Relaxed structures: BaPbHf2O6

In BaPbHf2O6, every Hf atom was replaced by Ti, Zr or Sn. Each began in the structure of BaPbHf2O6, and the atoms and the lattice relaxed within its symmetry.

BaPbHf2O6 (P4/mmm), unstable to distortion according to a learned potential, relaxed in PBEsol (GPAW):
{"group": "P4/mmm", "cell": {"a": 4.147, "c": 8.29}, "sites": [["Ba", "1a", 0, 0, 0], ["Hf", "2h", 0.5, 0.5, 0.2524], ["O", "1c", 0.5, 0.5, 0], ["O", "1d", 0.5, 0.5, 0.5], ["O", "4i", 0, 0.5, 0.2512], ["Pb", "1b", 0, 0, 0.5]]}

BaPbTi2O6 (P4/mmm), held on the lattice of BaPbHf2O6, relaxed in PBEsol (GPAW):
{"group": "P4/mmm", "cell": {"a": 4.147, "c": 8.29}, "sites": [["Ba", "1a", 0, 0, 0], ["O", "1c", 0.5, 0.5, 0], ["O", "1d", 0.5, 0.5, 0.5], ["O", "4i", 0, 0.5, 0.2551], ["Pb", "1b", 0, 0, 0.5], ["Ti", "2h", 0.5, 0.5, 0.2557]]}
